Relaxed structures: Mn6ZnGeC2

A uniaxial stress strained Mn6ZnGeC2 along [001]. Positive strain is tensile. Indices refer to the conventional cell of the ordered crystal (P4/mmm). The atoms and the rest of the lattice relaxed, so that the only stress is the imposed one.

Mn6ZnGeC2 (P4/mmm), +0.5% uniaxial strain along [001], spin-polarized, relaxed in LDA (VASP):
{"group": "P4/mmm", "cell": {"a": 3.719, "c": 7.501}, "sites": [["C", "2h", 0.5, 0.5, 0.2469], ["Ge", "1b", 0, 0, 0.5], ["Mn", "1c", 0.5, 0.5, 0], ["Mn", "1d", 0.5, 0.5, 0.5], ["Mn", "4i", 0, 0.5, 0.2597], ["Zn", "1a", 0, 0, 0]]}

Mn6ZnGeC2 (P4/mmm), +1% uniaxial strain along [001], spin-polarized, relaxed in LDA (VASP):
{"group": "P4/mmm", "cell": {"a": 3.715, "c": 7.539}, "sites": [["C", "2h", 0.5, 0.5, 0.2468], ["Ge", "1b", 0, 0, 0.5], ["Mn", "1c", 0.5, 0.5, 0], ["Mn", "1d", 0.5, 0.5, 0.5], ["Mn", "4i", 0, 0.5, 0.26], ["Zn", "1a", 0, 0, 0]]}

Mn6ZnGeC2 (P4/mmm), +1.5% uniaxial strain along [001], spin-polarized, relaxed in LDA (VASP):
{"group": "P4/mmm", "cell": {"a": 3.712, "c": 7.576}, "sites": [["C", "2h", 0.5, 0.5, 0.2467], ["Ge", "1b", 0, 0, 0.5], ["Mn", "1c", 0.5, 0.5, 0], ["Mn", "1d", 0.5, 0.5, 0.5], ["Mn", "4i", 0, 0.5, 0.2604], ["Zn", "1a", 0, 0, 0]]}

Mn6ZnGeC2 (P4/mmm), +1.5% uniaxial strain along [001], other dimensions held, spin-polarized, relaxed in LDA (VASP):
{"group": "P4/mmm", "cell": {"a": 3.722, "c": 7.576}, "sites": [["C", "2h", 0.5, 0.5, 0.2468], ["Ge", "1b", 0, 0, 0.5], ["Mn", "1c", 0.5, 0.5, 0], ["Mn", "1d", 0.5, 0.5, 0.5], ["Mn", "4i", 0, 0.5, 0.2604], ["Zn", "1a", 0, 0, 0]]}
